Relaxed structures: Zr4CSb2As

The outermost plane of Sb on both faces of a (11-20) film of Zr4CSb2As was replaced by P, Sn or Bi. The film has 32 atoms in its cell. They relaxed, at the in-plane lattice that an earlier step gave it.

A (11-20) film of Zr4CSb2As, about 7 Å thick, relaxed in PBEsol:
32
Lattice="13.7947 0 0 0 6.2581 0 0 0 18.4217" pbc="T T F"
As 6.897 3.129 6.064
Sb 3.26 0.794 6.327
Sb 10.535 5.464 6.327
Zr 8.374 1.06 6.602
Zr 5.421 5.198 6.602
Zr 12.681 1.193 6.767
Zr 1.114 5.065 6.767
C 0 3.129 6.884
Zr 5.331 2.084 8.131
Zr 8.464 4.174 8.131
C 0 0 8.309
Zr 1.261 2.079 8.341
Sb 10.416 2.074 8.291
Sb 3.379 4.185 8.291
Zr 12.533 4.18 8.341
As 6.897 0 8.411
As 6.897 3.129 10.011
Sb 3.379 1.056 10.131
Zr 12.533 1.051 10.08
C 0 3.129 10.112
Zr 1.261 5.208 10.08
Sb 10.416 5.203 10.131
Zr 8.464 1.045 10.291
Zr 5.331 5.213 10.291
C 0 0 11.538
Zr 1.114 1.936 11.655
Zr 12.681 4.323 11.655
Zr 5.421 2.069 11.819
Zr 8.374 4.189 11.819
Sb 10.535 2.335 12.094
Sb 3.26 3.923 12.094
As 6.897 0 12.358

A (11-20) film of Zr4CSb2As, about 7 Å thick, relaxed in r2SCAN:
32
Lattice="13.7947 0 0 0 6.2581 0 0 0 18.4217" pbc="T T F"
As 6.897 3.129 6.044
Sb 3.251 0.83 6.151
Sb 10.544 5.428 6.151
Zr 8.413 1.054 6.548
Zr 5.381 5.204 6.548
Zr 12.66 1.192 6.726
Zr 1.135 5.066 6.726
C 0 3.129 6.874
Zr 5.308 2.076 8.122
Zr 8.486 4.182 8.122
C 0 0 8.28
Zr 1.275 2.074 8.315
Sb 10.412 2.072 8.267
Sb 3.382 4.186 8.267
Zr 12.52 4.184 8.315
As 6.897 0 8.373
As 6.897 3.129 10.049
Zr 12.52 1.055 10.107
C 0 3.129 10.142
Zr 1.275 5.203 10.107
Sb 3.382 1.057 10.155
Sb 10.412 5.201 10.155
Zr 8.486 1.053 10.3
Zr 5.308 5.205 10.3
C 0 0 11.547
Zr 1.135 1.937 11.696
Zr 12.66 4.321 11.696
Zr 5.381 2.075 11.874
Zr 8.413 4.184 11.874
Sb 10.544 2.299 12.271
Sb 3.251 3.959 12.271
As 6.897 0 12.378

A (11-20) film of Zr4CSb2As, about 7 Å thick, with P for the outermost Sb, relaxed in PBEsol:
32
Lattice="13.7947 0 0 0 6.2581 0 0 0 19.2931" pbc="T T F"
As 6.897 3.129 6.531
Zr 8.436 1.019 7.124
Zr 5.358 5.239 7.124
P 3.301 0.589 7.163
Zr 12.601 1.124 7.244
Zr 1.194 5.134 7.244
P 10.494 5.669 7.163
C 0 3.129 7.324
Zr 5.252 2.002 8.478
Zr 8.543 4.256 8.478
Zr 1.291 2.015 8.693
Zr 12.503 4.243 8.693
C 0 0 8.758
Sb 10.435 2.149 8.752
Sb 3.359 4.109 8.752
As 6.897 0 8.937
As 6.897 3.129 10.356
Sb 3.359 0.98 10.542
C 0 3.129 10.535
Sb 10.435 5.278 10.542
Zr 12.503 1.114 10.6
Zr 1.291 5.144 10.6
Zr 8.543 1.127 10.815
Zr 5.252 5.131 10.815
C 0 0 11.969
Zr 1.194 2.005 12.05
Zr 12.601 4.253 12.05
P 10.494 2.54 12.13
P 3.301 3.718 12.13
Zr 5.358 2.11 12.169
Zr 8.436 4.148 12.169
As 6.897 0 12.762

A (11-20) film of Zr4CSb2As, about 7 Å thick, with P for the outermost Sb, relaxed in r2SCAN:
32
Lattice="13.7947 0 0 0 6.2581 0 0 0 19.2931" pbc="T T F"
As 6.897 3.129 6.484
P 3.301 0.625 7.046
P 10.493 5.633 7.046
Zr 8.442 1.002 7.051
Zr 5.352 5.257 7.051
Zr 12.599 1.113 7.182
Zr 1.196 5.145 7.182
C 0 3.129 7.309
Zr 5.24 2.01 8.458
Zr 8.554 4.248 8.458
C 0 0 8.723
Zr 1.305 2.018 8.662
Sb 10.429 2.123 8.719
Sb 3.366 4.135 8.719
Zr 12.489 4.24 8.662
As 6.897 0 8.901
As 6.897 3.129 10.392
Sb 3.366 1.006 10.574
Zr 12.489 1.111 10.631
C 0 3.129 10.57
Zr 1.305 5.147 10.631
Sb 10.429 5.252 10.574
Zr 8.554 1.119 10.835
Zr 5.24 5.139 10.835
C 0 0 11.984
Zr 1.196 2.016 12.111
Zr 12.599 4.242 12.111
Zr 5.352 2.127 12.242
P 10.493 2.504 12.247
P 3.301 3.754 12.247
Zr 8.442 4.131 12.242
As 6.897 0 12.81

A (11-20) film of Zr4CSb2As, about 7 Å thick, with Sn for the outermost Sb, relaxed in PBEsol:
32
Lattice="13.7947 0 0 0 6.2581 0 0 0 19.2931" pbc="T T F"
As 6.897 3.129 6.457
Sn 3.237 0.744 6.871
Sn 10.558 5.514 6.871
Zr 8.295 1.034 6.963
Zr 5.5 5.224 6.963
Zr 12.749 1.205 7.165
Zr 1.046 5.053 7.165
C 0 3.129 7.35
Zr 5.365 2.126 8.578
Zr 8.43 4.132 8.578
C 0 0 8.744
Sb 10.398 1.99 8.651
Sb 3.396 4.268 8.651
As 6.897 0 8.83
Zr 1.269 2.118 8.811
Zr 12.525 4.14 8.811
Zr 12.525 1.011 10.483
C 0 3.129 10.549
As 6.897 3.129 10.463
Zr 1.269 5.247 10.483
Sb 3.396 1.139 10.643
Sb 10.398 5.119 10.643
Zr 8.43 1.003 10.715
Zr 5.365 5.255 10.715
C 0 0 11.943
Zr 1.046 1.924 12.128
Zr 12.749 4.334 12.128
Zr 5.5 2.095 12.33
Zr 8.295 4.163 12.33
Sn 10.558 2.385 12.422
Sn 3.237 3.873 12.422
As 6.897 0 12.836

A (11-20) film of Zr4CSb2As, about 7 Å thick, with Sn for the outermost Sb, relaxed in r2SCAN:
32
Lattice="13.7947 0 0 0 6.2581 0 0 0 19.2931" pbc="T T F"
As 6.897 3.129 6.445
Sn 3.226 0.745 6.756
Sn 10.568 5.513 6.756
Zr 8.246 0.978 6.867
Zr 5.549 5.28 6.867
Zr 12.763 1.193 7.107
Zr 1.032 5.065 7.107
C 0 3.129 7.351
Sb 10.385 1.938 8.582
Zr 5.33 2.12 8.557
Zr 8.464 4.138 8.557
Sb 3.409 4.32 8.582
C 0 0 8.728
As 6.897 0 8.836
Zr 1.298 2.124 8.784
Zr 12.496 4.134 8.784
Zr 12.496 1.005 10.509
As 6.897 3.129 10.457
Zr 1.298 5.253 10.509
C 0 3.129 10.565
Zr 8.464 1.009 10.736
Sb 3.409 1.191 10.711
Sb 10.385 5.067 10.711
Zr 5.33 5.249 10.736
C 0 0 11.942
Zr 1.032 1.936 12.186
Zr 12.763 4.322 12.186
Zr 5.549 2.151 12.426
Zr 8.246 4.107 12.426
Sn 10.568 2.384 12.537
Sn 3.226 3.874 12.537
As 6.897 0 12.848

A (11-20) film of Zr4CSb2As, about 7 Å thick, with Bi for the outermost Sb, relaxed in PBEsol:
32
Lattice="13.7947 0 0 0 6.2581 0 0 0 19.2931" pbc="T T F"
As 6.897 3.129 6.506
Bi 3.248 0.853 6.622
Bi 10.546 5.406 6.622
Zr 8.371 1.067 7.028
Zr 5.424 5.191 7.028
Zr 12.696 1.207 7.196
Zr 1.098 5.051 7.196
C 0 3.129 7.324
Zr 5.34 2.093 8.585
Zr 8.454 4.165 8.585
C 0 0 8.742
Sb 10.416 2.062 8.718
Sb 3.379 4.196 8.718
As 6.897 0 8.832
Zr 1.258 2.09 8.796
Zr 12.537 4.168 8.796
Zr 12.537 1.039 10.497
As 6.897 3.129 10.461
Zr 1.258 5.219 10.497
Sb 3.379 1.067 10.575
C 0 3.129 10.552
Sb 10.416 5.192 10.575
Zr 8.454 1.036 10.708
Zr 5.34 5.222 10.708
C 0 0 11.969
Zr 1.098 1.922 12.097
Zr 12.696 4.336 12.097
Zr 5.424 2.062 12.265
Zr 8.371 4.197 12.265
Bi 10.546 2.277 12.671
Bi 3.248 3.982 12.671
As 6.897 0 12.787

A (11-20) film of Zr4CSb2As, about 7 Å thick, with Bi for the outermost Sb, relaxed in r2SCAN:
32
Lattice="13.7947 0 0 0 6.2581 0 0 0 19.2931" pbc="T T F"
Bi 3.237 0.889 6.422
Bi 10.558 5.369 6.422
As 6.897 3.129 6.496
Zr 8.423 1.062 6.973
Zr 5.372 5.196 6.973
Zr 12.673 1.208 7.157
Zr 1.122 5.05 7.157
C 0 3.129 7.317
Zr 5.319 2.081 8.582
Zr 8.475 4.177 8.582
C 0 0 8.712
Sb 10.413 2.068 8.694
Sb 3.382 4.19 8.694
As 6.897 0 8.788
Zr 1.27 2.084 8.772
Zr 12.524 4.174 8.772
Zr 12.524 1.045 10.521
As 6.897 3.129 10.505
Zr 1.27 5.213 10.521
Sb 3.382 1.061 10.599
C 0 3.129 10.581
Sb 10.413 5.197 10.599
Zr 8.475 1.048 10.711
Zr 5.319 5.21 10.711
C 0 0 11.976
Zr 1.122 1.921 12.136
Zr 12.673 4.337 12.136
Zr 5.372 2.067 12.32
Zr 8.423 4.191 12.32
As 6.897 0 12.797
Bi 10.558 2.24 12.871
Bi 3.237 4.018 12.871
